Relaxed structures: LaSF

Films of LaSF with (11-20) faces were cut to different thicknesses. Each has the bulk's composition, and bare surfaces. Indices refer to the conventional cell of the ordered crystal (P-6m2). The in-plane lattice was held at the bulk's, and all atoms relaxed.

LaSF (P-6m2), relaxed in HSE06:
{"group": "P-6m2", "cell": {"a": 4.127, "c": 4.023}, "sites": [["F", "1a", 0, 0, 0], ["La", "1e", "2/3", "1/3", 0], ["S", "1d", "1/3", "2/3", 0.5]]}

The (11-20) surface of LaSF (P-6m2), 4.1 Å film, relaxed in HSE06:
6
Lattice="7.1495 0 0 0 4.0218 0 0 0 15.0484" pbc="T T F"
F 1.782 0 6.061
S 5.366 2.011 6.434
La 0.001 0 7.533
La 3.576 0 7.515
S 1.791 2.011 8.614
F 5.357 0 8.988

The (11-20) surface of LaSF (P-6m2), 4.1 Å film, relaxed in PBEsol:
6
Lattice="7.0956 0 0 0 3.9693 0 0 0 15.0484" pbc="T T F"
F 1.749 0 6.061
S 5.343 1.985 6.432
La 3.551 0 7.485
La 0.004 0 7.563
S 1.795 1.985 8.617
F 5.297 0 8.987

The (11-20) surface of LaSF (P-6m2), 4.1 Å film, relaxed in r2SCAN:
6
Lattice="7.167 0 0 0 4.0298 0 0 0 15.0484" pbc="T T F"
F 1.778 0 6.054
S 5.387 2.015 6.43
La 0.002 0 7.546
La 3.586 0 7.502
S 1.803 2.015 8.619
F 5.362 0 8.994

The (11-20) surface of LaSF (P-6m2), 8.2 Å film, relaxed in HSE06:
12
Lattice="7.1495 0 0 0 4.0218 0 0 0 19.1451" pbc="T T F"
F 1.414 0 6.277
S 5.674 2.011 6.52
La 3.635 0 6.804
La 0.032 0 8.23
S 2.345 2.011 8.507
F 4.774 0 8.793
F 1.199 0 10.353
S 5.92 2.011 10.638
La 3.607 0 10.915
La 0.06 0 12.342
S 2.099 2.011 12.625
F 4.989 0 12.869

The (11-20) surface of LaSF (P-6m2), 8.2 Å film, relaxed in PBEsol:
12
Lattice="7.0956 0 0 0 3.9693 0 0 0 19.1451" pbc="T T F"
F 1.388 0 6.309
S 5.638 1.985 6.558
La 3.603 0 6.814
La 0.027 0 8.261
S 2.343 1.985 8.538
F 4.739 0 8.789
F 1.192 0 10.356
S 5.891 1.985 10.607
La 3.575 0 10.884
La 0.055 0 12.331
S 2.091 1.985 12.587
F 4.935 0 12.836

The (11-20) surface of LaSF (P-6m2), 8.2 Å film, relaxed in r2SCAN:
12
Lattice="7.167 0 0 0 4.0298 0 0 0 19.1451" pbc="T T F"
F 1.408 0 6.279
S 5.693 2.015 6.519
La 3.642 0 6.791
La 0.029 0 8.238
S 2.359 2.015 8.513
F 4.786 0 8.785
F 1.203 0 10.36
S 5.942 2.015 10.633
La 3.612 0 10.907
La 0.059 0 12.354
S 2.11 2.015 12.626
F 4.992 0 12.866

The (11-20) surface of LaSF (P-6m2), 12.3 Å film, relaxed in HSE06:
18
Lattice="7.1495 0 0 0 4.0218 0 0 0 23.2419" pbc="T T F"
F 1.408 0 6.312
S 5.66 2.011 6.473
La 3.651 0 6.724
La 0.038 0 8.3
S 2.358 2.011 8.51
F 4.802 0 8.7
F 1.17 0 10.453
S 5.95 2.011 10.626
La 3.561 0 10.734
La 7.136 0 12.508
S 2.375 2.011 12.616
F 4.745 0 12.789
F 1.227 0 14.542
S 5.933 2.011 14.732
La 3.613 0 14.942
La 0.076 0 16.517
S 2.085 2.011 16.769
F 4.983 0 16.93

The (11-20) surface of LaSF (P-6m2), 12.3 Å film, relaxed in PBEsol:
18
Lattice="7.0956 0 0 0 3.9693 0 0 0 23.2419" pbc="T T F"
F 1.382 0 6.352
S 5.629 1.985 6.535
La 3.615 0 6.754
La 0.034 0 8.338
S 2.347 1.985 8.545
F 4.761 0 8.718
F 1.166 0 10.471
S 5.911 1.985 10.619
La 3.536 0 10.733
La 7.084 0 12.509
S 2.363 1.985 12.622
F 4.714 0 12.771
F 1.213 0 14.524
S 5.895 1.985 14.697
La 3.582 0 14.904
La 0.068 0 16.488
S 2.082 1.985 16.707
F 4.929 0 16.89

The (11-20) surface of LaSF (P-6m2), 12.3 Å film, relaxed in r2SCAN:
18
Lattice="7.167 0 0 0 4.0298 0 0 0 23.2419" pbc="T T F"
F 1.402 0 6.306
S 5.681 2.015 6.47
La 3.657 0 6.708
La 0.036 0 8.299
S 2.367 2.015 8.506
F 4.811 0 8.689
F 1.175 0 10.456
S 5.967 2.015 10.618
La 3.571 0 10.728
La 7.154 0 12.514
S 2.384 2.015 12.624
F 4.759 0 12.786
F 1.228 0 14.553
S 5.951 2.015 14.736
La 3.619 0 14.942
La 0.074 0 16.534
S 2.097 2.015 16.772
F 4.986 0 16.936

The (11-20) surface of LaSF (P-6m2), 16.4 Å film, relaxed in HSE06:
24
Lattice="7.1495 0 0 0 4.0218 0 0 0 27.3386" pbc="T T F"
F 1.404 0 6.317
S 5.652 2.011 6.446
La 3.654 0 6.689
La 0.04 0 8.315
S 2.365 2.011 8.505
F 4.805 0 8.664
F 1.177 0 10.471
S 5.962 2.011 10.596
La 3.566 0 10.677
La 7.142 0 12.551
S 2.371 2.011 12.612
F 4.76 0 12.706
F 1.185 0 14.633
S 5.946 2.011 14.726
La 3.567 0 14.787
La 7.141 0 16.662
S 2.387 2.011 16.743
F 4.752 0 16.868
F 1.23 0 18.675
S 5.94 2.011 18.834
La 3.615 0 19.024
La 0.079 0 20.649
S 2.077 2.011 20.892
F 4.979 0 21.022

The (11-20) surface of LaSF (P-6m2), 16.4 Å film, relaxed in PBEsol:
24
Lattice="7.0956 0 0 0 3.9693 0 0 0 27.3386" pbc="T T F"
F 1.38 0 6.366
S 5.624 1.985 6.526
La 3.619 0 6.736
La 0.036 0 8.362
S 2.352 1.985 8.549
F 4.764 0 8.699
F 1.169 0 10.5
S 5.921 1.985 10.611
La 3.538 0 10.695
La 7.09 0 12.565
S 2.354 1.985 12.628
F 4.726 0 12.709
F 1.178 0 14.63
S 5.902 1.985 14.711
La 3.542 0 14.774
La 7.086 0 16.644
S 2.373 1.985 16.727
F 4.717 0 16.839
F 1.217 0 18.64
S 5.9 1.985 18.79
La 3.584 0 18.976
La 0.071 0 20.603
S 2.076 1.985 20.813
F 4.927 0 20.973

The (11-20) surface of LaSF (P-6m2), 16.4 Å film, relaxed in r2SCAN:
24
Lattice="7.167 0 0 0 4.0298 0 0 0 27.3386" pbc="T T F"
F 1.399 0 6.303
S 5.674 2.015 6.439
La 3.66 0 6.668
La 0.038 0 8.307
S 2.373 2.015 8.493
F 4.814 0 8.649
F 1.18 0 10.466
S 5.978 2.015 10.586
La 3.574 0 10.667
La 7.16 0 12.551
S 2.378 2.015 12.612
F 4.772 0 12.701
F 1.189 0 14.637
S 5.961 2.015 14.726
La 3.577 0 14.788
La 7.158 0 16.672
S 2.395 2.015 16.753
F 4.764 0 16.873
F 1.231 0 18.69
S 5.957 2.015 18.845
La 3.622 0 19.032
La 0.077 0 20.671
S 2.09 2.015 20.9
F 4.983 0 21.036
